Crystal record: Na2In2OSe3 (C2)

Na2In2OSe3 was modelled from Na2Ga2SSe3 (C2) by replacing S by O, then replacing Ga by In.

How was it computed?
Structure relaxed by r2SCAN in a DFT program. Relaxed separately: the hybrid HSE06 and PBEsol.

Computing times, on virtual CPUs of a shared AMD EPYC server
Method | k-points | One run
r2SCAN | 5×5×5 | 88 s on 1 CPU
PBEsol | 5×5×5 | 58 s on 1 CPU
r2SCAN+D4 | 5×5×5 | 48 s on 1 CPU
HSE06 | 3×3×3 | 81 s on 1 CPU
HISS | 3×3×3 | 82 s on 1 CPU
One run is the wall time to compute the 8-atom cell from scratch, at fixed geometry with those k-points, plus any analysis of its bands, orbitals and charges, which differs between methods. Semilocal runs correct the energies, forces and stresses of HSE06 and HISS for a coarse k-mesh, and a single run's time leaves them out.

The HSE06 k-mesh is coarse, which can put its gap about 0.05 eV off.

Where are the atoms?
The crystal is monoclinic (C2). Its primitive cell in JSON:
{"lattice_angstrom": [[-3.2464, 5.7114, -0.1614], [3.2464, 5.7114, -0.1614], [0.0, -3.201, -5.4441]], "species": ["Na", "Na", "O", "In", "In", "Se", "Se", "Se"], "fractional": [[0.13, 0.0577, 0.8008], [0.9423, 0.87, 0.1992], [0.2899, 0.7101, 0.5], [0.5745, 0.6528, 0.386], [0.3472, 0.4255, 0.614], [0.6881, 0.3119, 0.0], [0.9658, 0.533, 0.7318], [0.467, 0.0342, 0.2682]]}

What does the calculation predict?
Band gap (eV): r2SCAN gives 1.73, HSE06 gives 2.21, PBEsol gives 1.21
Formation energy (eV/atom): r2SCAN gives −1.158, HSE06 gives −1.077, PBEsol gives −0.952
Volume per atom (Å³): r2SCAN gives 25.65, HSE06 gives 25.98, PBEsol gives 25.28
Mean static permittivity: r2SCAN gives 8.8
Bulk modulus (GPa): HSE06 gives 32, PBEsol gives 27

In r2SCAN the gap is direct; the valence edge is mainly Se p.

What is known of its stability?
At 0 K, r2SCAN finds no imaginary vibration at the zone centre, though the machine-learned potential MACE-MPA-0+D3(BJ) finds almost no stiffness against one strain.